Relaxed structures: CdCr2O4

In CdCr2O4, one Cd atom in 4 was replaced by Al, Ga or In. All runs used one cell of 28 atoms, in which the atoms and the lattice relaxed.

CdCr2O4 (Fd-3m), spin-polarized, relaxed in r2SCAN (VASP):
{"group": "Fd-3m", "origin": 2, "cell": {"a": 8.637}, "sites": [["Cd", "8a", 0.125, 0.125, 0.125], ["Cr", "16d", 0, 0, 0.5], ["O", "32e", 0.0187, 0.0187, 0.7313]]}

CdCr2O4 (Fd-3m), spin-polarized, relaxed in PBEsol (VASP):
{"group": "Fd-3m", "origin": 2, "cell": {"a": 8.589}, "sites": [["Cd", "8a", 0.125, 0.125, 0.125], ["Cr", "16d", 0, 0, 0.5], ["O", "32e", 0.0192, 0.0192, 0.7308]]}

Al substituting for Cd in CdCr2O4 (Fd-3m), 1 in 4, spin-polarized, relaxed in r2SCAN (VASP):
{"group": "P-4m2", "cell": {"a": 6.04, "c": 8.594}, "sites": [["Al", "1d", 0, 0, 0.5], ["Cd", "1b", 0.5, 0.5, 0], ["Cd", "2g", 0, 0.5, 0.2493], ["Cr", "4j", 0, 0.2463, 0.8706], ["Cr", "4k", 0.248, 0.5, 0.6187], ["O", "4j", 0, 0.2163, 0.1021], ["O", "4j", 0, 0.2497, 0.622], ["O", "4k", 0.2116, 0.5, 0.8477], ["O", "4k", 0.2895, 0.5, 0.3912]]}

Al substituting for Cd in CdCr2O4 (Fd-3m), 1 in 4, spin-polarized, relaxed in PBEsol (VASP):
{"group": "P-4m2", "cell": {"a": 5.987, "c": 8.555}, "sites": [["Al", "1d", 0, 0, 0.5], ["Cd", "1b", 0.5, 0.5, 0], ["Cd", "2g", 0, 0.5, 0.2487], ["Cr", "4j", 0, 0.2469, 0.8709], ["Cr", "4k", 0.249, 0.5, 0.619], ["O", "4j", 0, 0.2158, 0.101], ["O", "4j", 0, 0.2526, 0.6228], ["O", "4k", 0.2114, 0.5, 0.8464], ["O", "4k", 0.2899, 0.5, 0.3919]]}

Ga substituting for Cd in CdCr2O4 (Fd-3m), 1 in 4, spin-polarized, relaxed in r2SCAN (VASP):
{"group": "P-4m2", "cell": {"a": 6.06, "c": 8.62}, "sites": [["Cd", "1b", 0.5, 0.5, 0], ["Cd", "2g", 0, 0.5, 0.2495], ["Cr", "4j", 0, 0.2473, 0.8723], ["Cr", "4k", 0.2503, 0.5, 0.6201], ["Ga", "1d", 0, 0, 0.5], ["O", "4j", 0, 0.2152, 0.1036], ["O", "4j", 0, 0.2614, 0.6274], ["O", "4k", 0.212, 0.5, 0.8493], ["O", "4k", 0.2885, 0.5, 0.392]]}

Ga substituting for Cd in CdCr2O4 (Fd-3m), 1 in 4, spin-polarized, relaxed in PBEsol (VASP):
{"group": "P-4m2", "cell": {"a": 6.015, "c": 8.568}, "sites": [["Cd", "1b", 0.5, 0.5, 0], ["Cd", "2g", 0, 0.5, 0.2491], ["Cr", "4j", 0, 0.2476, 0.8725], ["Cr", "4k", 0.2505, 0.5, 0.6202], ["Ga", "1d", 0, 0, 0.5], ["O", "4j", 0, 0.2144, 0.1027], ["O", "4j", 0, 0.2636, 0.6283], ["O", "4k", 0.2113, 0.5, 0.8484], ["O", "4k", 0.2895, 0.5, 0.3923]]}

In substituting for Cd in CdCr2O4 (Fd-3m), 1 in 4, spin-polarized, relaxed in r2SCAN (VASP):
{"group": "P-4m2", "cell": {"a": 6.118, "c": 8.658}, "sites": [["Cd", "1b", 0.5, 0.5, 0], ["Cd", "2g", 0, 0.5, 0.2494], ["Cr", "4j", 0, 0.2497, 0.8756], ["Cr", "4k", 0.2524, 0.5, 0.6242], ["In", "1d", 0, 0, 0.5], ["O", "4j", 0, 0.2126, 0.106], ["O", "4j", 0, 0.2829, 0.6404], ["O", "4k", 0.2121, 0.5, 0.8548], ["O", "4k", 0.2873, 0.5, 0.3935]]}

In substituting for Cd in CdCr2O4 (Fd-3m), 1 in 4, spin-polarized, relaxed in PBEsol (VASP):
{"group": "P-4m2", "cell": {"a": 6.085, "c": 8.598}, "sites": [["Cd", "1b", 0.5, 0.5, 0], ["Cd", "2g", 0, 0.5, 0.2495], ["Cr", "4j", 0, 0.2498, 0.8756], ["Cr", "4k", 0.2522, 0.5, 0.6244], ["In", "1d", 0, 0, 0.5], ["O", "4j", 0, 0.2112, 0.1055], ["O", "4j", 0, 0.2859, 0.6414], ["O", "4k", 0.2111, 0.5, 0.8546], ["O", "4k", 0.2888, 0.5, 0.394]]}
